Relaxed structures: WO3

The amount of Ag in WO3 was varied, by putting it in place of one W atom in cells of 36 and 24 atoms. In each cell the atoms and the lattice relaxed.

WO3 (P6/mmm), relaxed in SCAN+rVV10 (VASP):
{"group": "P6/mmm", "cell": {"a": 7.379, "c": 3.796}, "sites": [["O", "3g", 0, 0.5, 0.5], ["O", "6l", 0.214, 0.4279, 0], ["W", "3f", 0, 0.5, 0]]}

Ag substituting for W in WO3 (P6/mmm), 11.1% Ag, relaxed in r2SCAN (our DFT code):
{"group": "C2/m", "cell": {"a": 10.606, "b": 12.764, "c": 8.311, "beta": 106.99}, "sites": [["Ag", "2b", 0, 0.5, 0], ["O", "2c", 0, 0, 0.5], ["O", "4e", 0.25, 0.25, 0], ["O", "4g", 0, 0.2171, 0], ["O", "4i", 0.1723, 0.5, 0.1683], ["O", "8j", 0.0637, 0.3958, 0.8678], ["O", "8j", 0.0857, 0.2506, 0.3325], ["O", "8j", 0.103, 0.1085, 0.7838], ["O", "8j", 0.1646, 0.2864, 0.6658], ["O", "8j", 0.2237, 0.1078, 0.547], ["W", "4f", 0.25, 0.25, 0.5], ["W", "4i", 0.1664, 0, 0.6738], ["W", "8j", 0.0831, 0.2547, 0.8343]]}

Ag substituting for W in WO3 (P6/mmm), 11.1% Ag, relaxed in PBEsol (our DFT code):
{"group": "C2/m", "cell": {"a": 10.614, "b": 12.772, "c": 8.317, "beta": 107.02}, "sites": [["Ag", "2b", 0, 0.5, 0], ["O", "2c", 0, 0, 0.5], ["O", "4e", 0.25, 0.25, 0], ["O", "4g", 0, 0.217, 0], ["O", "4i", 0.1724, 0.5, 0.1678], ["O", "8j", 0.0633, 0.3956, 0.8681], ["O", "8j", 0.0857, 0.2507, 0.3326], ["O", "8j", 0.103, 0.1088, 0.7834], ["O", "8j", 0.1646, 0.2861, 0.6658], ["O", "8j", 0.2235, 0.1079, 0.5475], ["W", "4f", 0.25, 0.25, 0.5], ["W", "4i", 0.1665, 0, 0.6734], ["W", "8j", 0.083, 0.2546, 0.8344]]}

Ag substituting for W in WO3 (P6/mmm), 11.1% Ag, relaxed in r2SCAN+rVV10 (our DFT code):
{"group": "C2/m", "cell": {"a": 10.59, "b": 12.737, "c": 8.297, "beta": 106.98}, "sites": [["Ag", "2b", 0, 0.5, 0], ["O", "2c", 0, 0, 0.5], ["O", "4e", 0.25, 0.25, 0], ["O", "4g", 0, 0.2171, 0], ["O", "4i", 0.1722, 0.5, 0.1678], ["O", "8j", 0.0638, 0.3963, 0.8676], ["O", "8j", 0.0857, 0.2507, 0.3323], ["O", "8j", 0.1027, 0.1084, 0.784], ["O", "8j", 0.1644, 0.2868, 0.6657], ["O", "8j", 0.2237, 0.1077, 0.5468], ["W", "4f", 0.25, 0.25, 0.5], ["W", "4i", 0.1663, 0, 0.674], ["W", "8j", 0.0831, 0.255, 0.8343]]}

Ag substituting for W in WO3 (P6/mmm), 11.1% Ag, relaxed in SCAN+rVV10 (VASP):
{"group": "C2/m", "cell": {"a": 10.601, "b": 12.748, "c": 8.303, "beta": 107.0}, "sites": [["Ag", "2b", 0, 0.5, 0], ["O", "2c", 0, 0, 0.5], ["O", "4e", 0.25, 0.25, 0], ["O", "4g", 0, 0.217, 0], ["O", "4i", 0.1721, 0.5, 0.1673], ["O", "8j", 0.0637, 0.3965, 0.8677], ["O", "8j", 0.0858, 0.2507, 0.3322], ["O", "8j", 0.1027, 0.1086, 0.7842], ["O", "8j", 0.1644, 0.2868, 0.6656], ["O", "8j", 0.2237, 0.1076, 0.547], ["W", "4f", 0.25, 0.25, 0.5], ["W", "4i", 0.1664, 0, 0.6741], ["W", "8j", 0.083, 0.2549, 0.8342]]}

Ag substituting for W in WO3 (P6/mmm), 11.1% Ag, relaxed in HSE06 (our DFT code):
{"group": "C2/m", "cell": {"a": 10.556, "b": 12.709, "c": 8.275, "beta": 106.97}, "sites": [["Ag", "2b", 0, 0.5, 0], ["O", "2c", 0, 0, 0.5], ["O", "4e", 0.25, 0.25, 0], ["O", "4g", 0, 0.2167, 0], ["O", "4i", 0.1718, 0.5, 0.167], ["O", "8j", 0.0625, 0.3958, 0.8702], ["O", "8j", 0.0856, 0.2506, 0.3327], ["O", "8j", 0.1031, 0.1085, 0.784], ["O", "8j", 0.1646, 0.2866, 0.6662], ["O", "8j", 0.2239, 0.1078, 0.5474], ["W", "4f", 0.25, 0.25, 0.5], ["W", "4i", 0.1666, 0, 0.6744], ["W", "8j", 0.0832, 0.2549, 0.8343]]}

Ag substituting for W in WO3 (P6/mmm), 16.7% Ag, spin-polarized, relaxed in r2SCAN (our DFT code):
{"group": "Cmmm", "cell": {"a": 7.404, "b": 12.826, "c": 7.62}, "sites": [["Ag", "2b", 0, 0.5, 0], ["O", "4i", 0, 0.216, 0], ["O", "4j", 0, 0.2149, 0.5], ["O", "4l", 0, 0.5, 0.258], ["O", "8m", 0.25, 0.25, 0.2517], ["O", "8p", 0.1949, 0.3918, 0], ["O", "8q", 0.1798, 0.3921, 0.5], ["W", "2c", 0, 0.5, 0.5], ["W", "4e", 0.25, 0.25, 0], ["W", "4f", 0.25, 0.25, 0.5]]}

Ag substituting for W in WO3 (P6/mmm), 16.7% Ag, spin-polarized, relaxed in PBEsol (our DFT code):
{"group": "Cmmm", "cell": {"a": 7.412, "b": 12.836, "c": 7.624}, "sites": [["Ag", "2b", 0, 0.5, 0], ["O", "4i", 0, 0.2157, 0], ["O", "4j", 0, 0.215, 0.5], ["O", "4l", 0, 0.5, 0.2582], ["O", "8m", 0.25, 0.25, 0.2517], ["O", "8p", 0.1936, 0.3913, 0], ["O", "8q", 0.1791, 0.3918, 0.5], ["W", "2c", 0, 0.5, 0.5], ["W", "4e", 0.25, 0.25, 0], ["W", "4f", 0.25, 0.25, 0.5]]}

Ag substituting for W in WO3 (P6/mmm), 16.7% Ag, spin-polarized, relaxed in r2SCAN+rVV10 (our DFT code):
{"group": "Cmmm", "cell": {"a": 7.391, "b": 12.793, "c": 7.607}, "sites": [["Ag", "2b", 0, 0.5, 0], ["O", "4i", 0, 0.2158, 0], ["O", "4j", 0, 0.2146, 0.5], ["O", "4l", 0, 0.5, 0.2576], ["O", "8m", 0.25, 0.25, 0.2516], ["O", "8p", 0.1953, 0.3922, 0], ["O", "8q", 0.1802, 0.3923, 0.5], ["W", "2c", 0, 0.5, 0.5], ["W", "4e", 0.25, 0.25, 0], ["W", "4f", 0.25, 0.25, 0.5]]}

Ag substituting for W in WO3 (P6/mmm), 16.7% Ag, spin-polarized, relaxed in SCAN+rVV10 (VASP):
{"group": "Cmmm", "cell": {"a": 7.399, "b": 12.804, "c": 7.613}, "sites": [["Ag", "2b", 0, 0.5, 0], ["O", "4i", 0, 0.2155, 0], ["O", "4j", 0, 0.2145, 0.5], ["O", "4l", 0, 0.5, 0.257], ["O", "8m", 0.25, 0.25, 0.2515], ["O", "8p", 0.1949, 0.3923, 0], ["O", "8q", 0.1802, 0.3924, 0.5], ["W", "2c", 0, 0.5, 0.5], ["W", "4e", 0.25, 0.25, 0], ["W", "4f", 0.25, 0.25, 0.5]]}
